Relaxed structures from a DFT study of a vacancy on O's site in MgO (Fm-3m); neutral

They can include metastable forms, forms that only their symmetry keeps from distorting, and reference structures, such as a clean host or a free molecule. Many lattices were held, and may come from another functional.

A supercell with the defect (32 Mg and 31 O atoms), relaxed in r2SCAN:
63
Lattice="0 8.3859 0 -8.3859 0 0 0 0 8.3859" pbc="T T T"
Mg -4.193 0 0
O -2.097 0 0
Mg 0 0 0
Mg -4.193 4.193 0
O -2.097 4.193 0
Mg 0 4.193 0
O -4.193 6.289 0
Mg -2.097 6.29 -0.001
O 0 6.289 0
Mg -4.179 2.097 2.096
O -2.097 2.097 2.096
Mg -0.014 2.097 2.096
Mg -6.289 4.207 2.097
O -4.187 4.199 2.096
Mg -2.097 4.197 2.097
O -0.006 4.199 2.097
O -6.29 6.289 2.096
Mg -4.189 6.29 2.096
O -2.097 6.289 2.097
Mg -0.004 6.289 2.097
Mg -6.29 8.372 2.096
O -4.187 8.38 2.096
Mg -2.097 8.382 2.096
O -0.006 8.38 2.096
Mg -4.193 0 4.193
O -2.097 0 4.193
Mg 0 0 4.193
Mg -6.29 2.097 4.206
O -4.187 2.097 4.199
Mg -2.097 2.097 4.196
O -0.006 2.097 4.199
O -6.289 4.199 4.199
Mg -4.193 4.193 4.193
O -2.097 4.193 4.193
Mg 0 4.193 4.193
Mg -6.29 6.29 4.196
O -4.193 6.29 4.193
Mg -2.097 6.29 4.194
O 0 6.289 4.193
O -6.29 8.38 4.199
O -4.193 0 6.289
Mg -2.097 -0.001 6.289
O 0 0 6.289
O -6.29 2.097 6.289
Mg -4.189 2.097 6.289
O -2.097 2.097 6.289
Mg -0.004 2.097 6.289
Mg -6.289 4.197 6.289
O -4.193 4.193 6.289
Mg -2.097 4.194 6.289
O 0 4.193 6.289
O -6.29 6.289 6.289
Mg -4.192 6.29 6.289
O -2.097 6.289 6.289
Mg -0.001 6.29 6.289
Mg -6.29 8.382 6.289
Mg -6.289 2.096 8.373
O -4.187 2.097 8.38
Mg -2.097 2.097 8.382
O -0.006 2.096 8.38
O -6.289 4.199 8.38
Mg -6.289 6.289 8.382
O -6.29 8.38 8.38

A supercell with the defect (108 Mg and 107 O atoms), relaxed in r2SCAN:
215
Lattice="0 12.5789 0 -12.5789 0 0 0 0 12.5789" pbc="T T T"
Mg -8.386 0 0
O -6.288 -0.001 -0.001
Mg -4.193 -0.001 -0.001
O -2.098 -0.001 -0.001
Mg 0 0 0
O -4.193 2.096 -0.001
Mg -8.386 4.193 0
O -6.288 4.194 -0.001
Mg -4.193 4.194 -0.001
O -2.098 4.193 -0.001
Mg 0 4.193 0
O -8.385 6.291 -0.001
Mg -6.289 6.29 -0.001
O -4.193 6.29 0
Mg -2.097 6.29 -0.001
O -0.001 6.291 -0.001
O -10.482 8.386 -0.001
Mg -8.385 8.386 -0.001
O -6.289 8.386 0
Mg -4.193 8.386 -0.001
O -2.097 8.386 0
Mg -0.001 8.386 -0.001
O -8.385 10.481 -0.001
Mg -6.289 10.482 -0.001
O -4.193 10.482 0
Mg -2.097 10.482 -0.001
O -0.001 10.481 -0.001
O -4.193 -0.001 2.096
Mg -8.37 2.097 2.096
O -6.287 2.097 2.096
Mg -4.193 2.097 2.096
O -2.099 2.096 2.096
Mg -0.016 2.096 2.096
Mg -10.482 4.209 2.097
O -8.378 4.201 2.097
Mg -6.286 4.196 2.097
O -4.193 4.194 2.096
Mg -2.1 4.196 2.096
O -0.007 4.2 2.097
O -10.482 6.292 2.097
Mg -8.383 6.293 2.096
O -6.287 6.292 2.096
Mg -4.193 6.291 2.096
O -2.099 6.291 2.096
Mg -0.003 6.293 2.096
Mg -10.482 8.386 2.096
O -8.385 8.386 2.096
Mg -6.288 8.386 2.096
O -4.193 8.386 2.096
Mg -2.098 8.386 2.096
O -0.001 8.386 2.096
O -10.482 10.48 2.096
Mg -8.383 10.479 2.096
O -6.287 10.48 2.096
Mg -4.193 10.481 2.096
O -2.099 10.48 2.096
Mg -0.003 10.479 2.096
Mg -10.482 12.563 2.096
O -8.379 12.571 2.096
Mg -6.286 12.576 2.096
Mg -2.1 12.576 2.096
O -0.008 12.571 2.096
Mg -8.386 0 4.193
O -6.288 -0.001 4.193
Mg -4.193 -0.001 4.194
O -2.098 -0.001 4.193
Mg 0 0 4.193
Mg -10.482 2.097 4.209
O -8.378 2.097 4.2
Mg -6.286 2.097 4.196
O -4.193 2.097 4.194
Mg -2.1 2.097 4.196
O -0.008 2.097 4.2
O -10.482 4.2 4.2
Mg -8.386 4.193 4.193
O -6.288 4.194 4.194
Mg -4.193 4.194 4.194
O -2.098 4.194 4.194
Mg 0 4.193 4.193
Mg -10.482 6.293 4.196
O -8.385 6.291 4.194
Mg -6.289 6.29 4.194
O -4.193 6.29 4.193
Mg -2.097 6.29 4.194
O -0.001 6.291 4.194
O -10.482 8.386 4.194
Mg -8.385 8.386 4.194
O -6.289 8.386 4.193
Mg -4.193 8.386 4.194
O -2.097 8.386 4.193
Mg -0.001 8.386 4.194
Mg -10.482 10.479 4.196
O -8.385 10.481 4.193
Mg -6.289 10.482 4.194
O -4.193 10.482 4.193
Mg -2.097 10.482 4.194
O -0.001 10.481 4.193
O -10.482 12.571 4.2
O -8.385 -0.001 6.291
Mg -6.289 -0.001 6.29
O -4.193 0 6.29
Mg -2.097 -0.001 6.29
O -0.001 -0.001 6.291
O -10.482 2.097 6.292
Mg -8.383 2.097 6.293
O -6.287 2.097 6.291
Mg -4.193 2.097 6.291
O -2.099 2.096 6.291
Mg -0.003 2.097 6.293
Mg -10.482 4.196 6.293
O -8.385 4.194 6.291
Mg -6.289 4.194 6.29
O -4.193 4.193 6.29
Mg -2.097 4.194 6.29
O -0.001 4.194 6.291
O -10.482 6.292 6.291
Mg -8.385 6.29 6.29
O -6.289 6.29 6.29
Mg -4.193 6.29 6.29
O -2.097 6.29 6.29
Mg -0.001 6.29 6.29
Mg -10.482 8.386 6.291
O -8.385 8.386 6.29
Mg -6.289 8.386 6.29
O -4.193 8.386 6.29
Mg -2.097 8.386 6.29
O -0.001 8.386 6.29
O -10.482 10.48 6.291
Mg -8.385 10.482 6.29
O -6.289 10.482 6.29
Mg -4.193 10.482 6.29
O -2.097 10.482 6.29
Mg -0.001 10.482 6.29
Mg -10.482 12.576 6.293
O -10.482 -0.001 8.386
Mg -8.385 -0.001 8.386
O -6.289 0 8.386
Mg -4.193 -0.001 8.386
O -2.097 0 8.386
Mg -0.001 -0.001 8.386
Mg -10.482 2.097 8.386
O -8.385 2.097 8.386
Mg -6.288 2.097 8.386
O -4.193 2.096 8.386
Mg -2.098 2.097 8.386
O -0.001 2.096 8.386
O -10.482 4.194 8.386
Mg -8.385 4.194 8.386
O -6.289 4.193 8.386
Mg -4.193 4.194 8.386
O -2.097 4.193 8.386
Mg -0.001 4.194 8.386
Mg -10.482 6.291 8.386
O -8.385 6.29 8.386
Mg -6.289 6.29 8.386
O -4.193 6.29 8.386
Mg -2.097 6.29 8.386
O -0.001 6.29 8.386
O -10.482 8.386 8.386
Mg -8.385 8.386 8.386
O -6.289 8.386 8.386
Mg -4.193 8.386 8.386
O -2.097 8.386 8.386
Mg -0.001 8.386 8.386
Mg -10.482 10.481 8.386
O -8.385 10.482 8.386
Mg -6.289 10.482 8.386
O -4.193 10.482 8.386
Mg -2.097 10.482 8.386
O -0.001 10.482 8.386
O -8.385 -0.001 10.481
Mg -6.289 -0.001 10.482
O -4.193 0 10.482
Mg -2.097 -0.001 10.482
O -0.001 -0.001 10.481
O -10.482 2.096 10.48
Mg -8.383 2.097 10.479
O -6.287 2.097 10.48
Mg -4.193 2.097 10.481
O -2.099 2.096 10.48
Mg -0.003 2.096 10.479
Mg -10.482 4.196 10.479
O -8.385 4.194 10.481
Mg -6.289 4.194 10.482
O -4.193 4.193 10.482
Mg -2.097 4.194 10.482
O -0.001 4.194 10.481
O -10.482 6.291 10.48
Mg -8.385 6.29 10.482
O -6.289 6.29 10.482
Mg -4.193 6.29 10.482
O -2.097 6.29 10.482
Mg -0.001 6.29 10.482
Mg -10.482 8.386 10.481
O -8.385 8.386 10.482
Mg -6.289 8.386 10.482
O -4.193 8.386 10.482
Mg -2.097 8.386 10.482
O -0.001 8.386 10.482
O -10.482 10.48 10.48
Mg -8.385 10.482 10.482
O -6.289 10.482 10.482
Mg -4.193 10.482 10.482
O -2.097 10.482 10.482
Mg -0.001 10.482 10.482
Mg -10.482 12.576 10.479
Mg -10.482 2.096 12.563
O -8.378 2.097 12.571
Mg -6.286 2.097 12.576
Mg -2.1 2.096 12.576
O -0.008 2.096 12.571
O -10.482 4.2 12.572
Mg -10.482 6.293 12.576
Mg -10.482 10.479 12.576
O -10.482 12.571 12.571

A supercell with the defect (32 Mg and 31 O atoms), relaxed in HSE06 with r2SCAN's correction to the forces for the k-mesh:
63
Lattice="0 8.3936 0 -8.3936 0 0 0 0 8.3936" pbc="T T T"
Mg -4.197 0 0
O -2.098 0 0
Mg 0 0 0
Mg -4.197 4.197 0
O -2.098 4.197 0
Mg 0 4.197 0
O -4.197 6.295 0
Mg -2.098 6.295 -0.001
O 0 6.295 0
Mg -4.184 2.099 2.098
O -2.099 2.098 2.098
Mg -0.013 2.098 2.098
Mg -6.295 4.21 2.098
O -4.191 4.203 2.098
Mg -2.098 4.2 2.098
O -0.006 4.202 2.098
O -6.295 6.295 2.098
Mg -4.193 6.295 2.098
O -2.098 6.295 2.098
Mg -0.004 6.295 2.098
Mg -6.295 8.38 2.099
O -4.191 8.388 2.098
Mg -2.099 8.39 2.098
O -0.006 8.388 2.099
Mg -4.197 0 4.197
O -2.099 0 4.197
Mg 0 0 4.197
Mg -6.295 2.098 4.209
O -4.191 2.099 4.202
Mg -2.099 2.099 4.2
O -0.006 2.098 4.202
O -6.295 4.202 4.202
Mg -4.197 4.197 4.197
O -2.099 4.197 4.197
Mg 0 4.197 4.197
Mg -6.295 6.295 4.2
O -4.197 6.295 4.197
Mg -2.099 6.295 4.198
O 0 6.295 4.197
O -6.295 8.388 4.202
O -4.197 0 6.295
Mg -2.098 0 6.295
O 0 0 6.295
O -6.295 2.098 6.295
Mg -4.193 2.099 6.295
O -2.098 2.098 6.295
Mg -0.004 2.099 6.295
Mg -6.295 4.2 6.295
O -4.197 4.197 6.295
Mg -2.098 4.198 6.295
O 0 4.197 6.295
O -6.295 6.295 6.295
Mg -4.196 6.295 6.295
O -2.098 6.295 6.295
Mg -0.001 6.295 6.295
Mg -6.295 8.39 6.295
Mg -6.295 2.099 8.381
O -4.191 2.099 8.388
Mg -2.098 2.099 8.39
O -0.006 2.098 8.388
O -6.295 4.203 8.388
Mg -6.295 6.295 8.39
O -6.295 8.388 8.388

A supercell with the defect (32 Mg and 31 O atoms), relaxed in PBEsol with r2SCAN's correction to the forces for the k-mesh:
63
Lattice="0 8.4158 0 -8.4158 0 0 0 0 8.4158" pbc="T T T"
Mg -4.208 0 0
O -2.104 0 0
Mg 0 0 0
Mg -4.208 4.208 0
O -2.104 4.208 0
Mg 0 4.208 0
O -4.208 6.312 0
Mg -2.104 6.312 -0.001
O 0 6.312 0
Mg -4.195 2.104 2.104
O -2.104 2.104 2.104
Mg -0.014 2.104 2.104
Mg -6.312 4.221 2.104
O -4.202 4.214 2.104
Mg -2.104 4.212 2.104
O -0.006 4.213 2.104
O -6.312 6.312 2.104
Mg -4.205 6.312 2.104
O -2.104 6.312 2.104
Mg -0.004 6.312 2.104
Mg -6.312 8.402 2.104
O -4.202 8.41 2.104
Mg -2.104 8.412 2.104
O -0.006 8.41 2.104
Mg -4.208 0 4.208
O -2.104 0 4.208
Mg 0 0 4.208
Mg -6.312 2.104 4.221
O -4.203 2.104 4.213
Mg -2.104 2.104 4.211
O -0.006 2.104 4.213
O -6.312 4.213 4.213
Mg -4.208 4.208 4.208
O -2.104 4.208 4.208
Mg 0 4.208 4.208
Mg -6.312 6.312 4.211
O -4.208 6.312 4.208
Mg -2.104 6.312 4.209
O 0 6.312 4.208
O -6.312 8.41 4.213
O -4.208 0 6.312
Mg -2.104 0 6.312
O 0 0 6.312
O -6.312 2.104 6.312
Mg -4.205 2.104 6.312
O -2.104 2.104 6.312
Mg -0.004 2.104 6.312
Mg -6.312 4.211 6.312
O -4.208 4.208 6.312
Mg -2.104 4.209 6.312
O 0 4.208 6.312
O -6.312 6.312 6.312
Mg -4.207 6.312 6.312
O -2.104 6.312 6.312
Mg -0.001 6.312 6.312
Mg -6.312 8.412 6.312
Mg -6.312 2.104 8.403
O -4.202 2.104 8.41
Mg -2.104 2.104 8.412
O -0.006 2.104 8.41
O -6.312 4.214 8.41
Mg -6.312 6.312 8.412
O -6.312 8.41 8.41
